Orthorhombic Zr2Fe2Ir4CoNi3Ga4 from first principles

Zr2Fe2Ir4CoNi3Ga4 was built from HfFeIr2Co2Ga2 (P-4m2) by replacing 75% of the Co by Ni in an ordered pattern, then replacing Hf by Zr.

Method
We optimised the atoms and lattice with plane-wave PBEsol in VASP, keeping the symmetry. We then ran r2SCAN (GPAW) and mBEEF (VASP) on the result. For comparison we relaxed it with the machine-learned potential PET-OMat-S.

Computing times, on virtual CPUs of a shared Intel Xeon server
Method | k-points | One run
PBEsol (VASP) | 6×6×6 | not given
r2SCAN (GPAW) | 6×6×6 | 58 min on 8 CPUs
mBEEF (VASP) | 6×6×6 | not given
PET-OMat-S | n/a | under 1 s on 1 CPU
PBEsol+DMFT (w2dynamics) | 6×6×6 | not given
One run is the wall time to compute the 16-atom cell from scratch, at fixed geometry with those k-points, plus any analysis of its bands, orbitals and charges, which differs between methods. DMFT's k-points and times are for primitive cells, which can have fewer atoms, and one run covers its bands and all the iterations of its loop.

mBEEF is a meta-GGA that was fitted to molecules, solids and adsorption together. The density of states is a broadened average over interpolated bands, and can be 20% or more from the value at the Fermi level itself. The spins were started parallel, and another order may lie lower.

Properties
Formation energy (eV/atom): PBEsol gives −0.449, PET-OMat-S gives −0.438
Spin moment per atom (μB): PBEsol gives 0.35, r2SCAN gives 0.48, mBEEF gives 0.54
Volume per atom (Å³): PBEsol gives 13.52, PET-OMat-S gives 14.10
Bulk modulus (GPa): PET-OMat-S gives 180
Density of states within 0.4 eV of E_F (states/eV per atom): PBEsol gives 0.62, r2SCAN gives 0.50, mBEEF gives 0.50

It has no band gap in PBEsol. Dynamical mean-field theory (PBEsol+DMFT in w2dynamics; U = 7.3 eV and J = 0.88 eV on Co d; U = 6.6 eV and J = 0.82 eV on Fe d; U = 8.5 eV and J = 0.93 eV on Ni d) describes the paramagnet at 600 K. Such results depend on U and J. The paramagnet is a metal whose carriers scatter strongly off the large moments of Fe, so no mass enhancement is given. It has unscreened d moments of up to 2.3 μB.

Stability
At 0 K, PET-OMat-S finds no imaginary vibration in a supercell of 64 atoms.

Structure
Orthorhombic, Fmm2 (No. 42), with a = 7.944 Å, b = 7.953 Å, c = 13.696 Å
Fe 8d (0.247, 0, 0.0014)
Ni 8b (1/4, 1/4, 0.3892), 4a (0, 0, 0.6102)
Co 4a (0, 0, 0.1104)
Ga 8d (0.251, 0, 0.2486), 8c (0, 0.249, 0.0003)
Zr 8c (0, 0.247, 0.2497)
Ir 8b (1/4, 1/4, 0.1176), 4a (0, 0, 0.3845), 4a (0, 0, 0.8811)